Relaxed structures: PdNi2

In PdNi2, every Ni atom was replaced by Si, Co or Pt. Each began in the structure of PdNi2, and the atoms and the lattice relaxed within its symmetry.

PdCo2 (P63/mmc), spin-polarized, relaxed in PBE (VASP):
{"group": "P6_3/mmc", "cell": {"a": 4.185, "c": 5.074}, "sites": [["Co", "2a", 0, 0, 0], ["Co", "2c", "1/3", "2/3", 0.25], ["Pd", "2d", "1/3", "2/3", 0.75]]}

PdPt2 (P63/mmc), unstable to distortion according to a learned potential, relaxed in PBE (VASP):
{"group": "P6_3/mmc", "cell": {"a": 4.516, "c": 5.367}, "sites": [["Pd", "2d", "1/3", "2/3", 0.75], ["Pt", "2a", 0, 0, 0], ["Pt", "2c", "1/3", "2/3", 0.25]]}

PdPt2 (P63/mmc), held on the lattice of PdNi2, relaxed in PBE (VASP):
{"group": "P6_3/mmc", "cell": {"a": 4.196, "c": 5.03}, "sites": [["Pd", "2d", "1/3", "2/3", 0.75], ["Pt", "2a", 0, 0, 0], ["Pt", "2c", "1/3", "2/3", 0.25]]}
